Relaxed structures: Nb3Si

Biaxial strain was applied to Nb3Si in the (111) plane. Positive strain is tensile. The atoms and the rest of the lattice relaxed, so that the only stress is the imposed one.

Nb3Si (Pm-3n), relaxed in LDA (Quantum ESPRESSO):
{"group": "Pm-3n", "cell": {"a": 5.028}, "sites": [["Nb", "6c", 0, 0.5, 0.25], ["Si", "2a", 0, 0, 0]]}

Nb3Si (Pm-3n), -2.4% biaxial strain in the (111) plane, relaxed in r2SCAN (VASP):
{"group": "R-3c", "cell": {"a": 7.033, "c": 9.042}, "sites": [["Nb", "18e", 0, 0.2466, 0.75], ["Si", "6b", 0, 0, 0]]}

Nb3Si (Pm-3n), -2.4% biaxial strain in the (111) plane, relaxed in PBEsol (GPAW):
{"group": "R-3c", "cell": {"a": 6.977, "c": 8.964}, "sites": [["Nb", "18e", 0, 0.248, 0.75], ["Si", "6b", 0, 0, 0]]}

Nb3Si (Pm-3n), -2.4% biaxial strain in the (111) plane, relaxed in LDA (Quantum ESPRESSO):
{"group": "R-3c", "cell": {"a": 6.94, "c": 8.923}, "sites": [["Nb", "18e", 0, 0.2484, 0.75], ["Si", "6b", 0, 0, 0]]}

Nb3Si (Pm-3n), -1.2% biaxial strain in the (111) plane, relaxed in r2SCAN (VASP):
{"group": "R-3c", "cell": {"a": 7.119, "c": 8.931}, "sites": [["Nb", "18e", 0, 0.2483, 0.75], ["Si", "6b", 0, 0, 0]]}

Nb3Si (Pm-3n), -1.2% biaxial strain in the (111) plane, relaxed in PBEsol (GPAW):
{"group": "R-3c", "cell": {"a": 7.063, "c": 8.859}, "sites": [["Nb", "18e", 0, 0.2486, 0.75], ["Si", "6b", 0, 0, 0]]}

Nb3Si (Pm-3n), -1.2% biaxial strain in the (111) plane, relaxed in LDA (Quantum ESPRESSO):
{"group": "R-3c", "cell": {"a": 7.025, "c": 8.815}, "sites": [["Nb", "18e", 0, 0.2485, 0.75], ["Si", "6b", 0, 0, 0]]}

Nb3Si (Pm-3n), +1.2% biaxial strain in the (111) plane, relaxed in r2SCAN (VASP):
{"group": "R-3c", "cell": {"a": 7.292, "c": 8.72}, "sites": [["Nb", "18e", 0, 0.252, 0.25], ["Si", "6b", 0, 0, 0]]}

Nb3Si (Pm-3n), +1.2% biaxial strain in the (111) plane, relaxed in PBEsol (GPAW):
{"group": "R-3c", "cell": {"a": 7.234, "c": 8.653}, "sites": [["Nb", "18e", 0, 0.2512, 0.25], ["Si", "6b", 0, 0, 0]]}

Nb3Si (Pm-3n), +1.2% biaxial strain in the (111) plane, relaxed in LDA (Quantum ESPRESSO):
{"group": "R-3c", "cell": {"a": 7.196, "c": 8.606}, "sites": [["Nb", "18e", 0, 0.2512, 0.25], ["Si", "6b", 0, 0, 0]]}

Nb3Si (Pm-3n), +2.4% biaxial strain in the (111) plane, relaxed in r2SCAN (VASP):
{"group": "R-3c", "cell": {"a": 7.378, "c": 8.616}, "sites": [["Nb", "18e", 0, 0.2537, 0.25], ["Si", "6b", 0, 0, 0]]}

Nb3Si (Pm-3n), +2.4% biaxial strain in the (111) plane, relaxed in PBEsol (GPAW):
{"group": "R-3c", "cell": {"a": 7.32, "c": 8.55}, "sites": [["Nb", "18e", 0, 0.2528, 0.25], ["Si", "6b", 0, 0, 0]]}

Nb3Si (Pm-3n), +2.4% biaxial strain in the (111) plane, relaxed in LDA (Quantum ESPRESSO):
{"group": "R-3c", "cell": {"a": 7.281, "c": 8.503}, "sites": [["Nb", "18e", 0, 0.2527, 0.25], ["Si", "6b", 0, 0, 0]]}

Nb3Si (Pm-3n), +2.4% biaxial strain in the (111) plane, other dimensions held, relaxed in r2SCAN (VASP):
{"group": "R-3c", "cell": {"a": 7.378, "c": 8.825}, "sites": [["Nb", "18e", 0, 0.2529, 0.25], ["Si", "6b", 0, 0, 0]]}

Nb3Si (Pm-3n), +2.4% biaxial strain in the (111) plane, other dimensions held, relaxed in PBEsol (GPAW):
{"group": "R-3c", "cell": {"a": 7.32, "c": 8.755}, "sites": [["Nb", "18e", 0, 0.252, 0.25], ["Si", "6b", 0, 0, 0]]}

Nb3Si (Pm-3n), +2.4% biaxial strain in the (111) plane, other dimensions held, relaxed in LDA (Quantum ESPRESSO):
{"group": "R-3c", "cell": {"a": 7.281, "c": 8.709}, "sites": [["Nb", "18e", 0, 0.2518, 0.25], ["Si", "6b", 0, 0, 0]]}
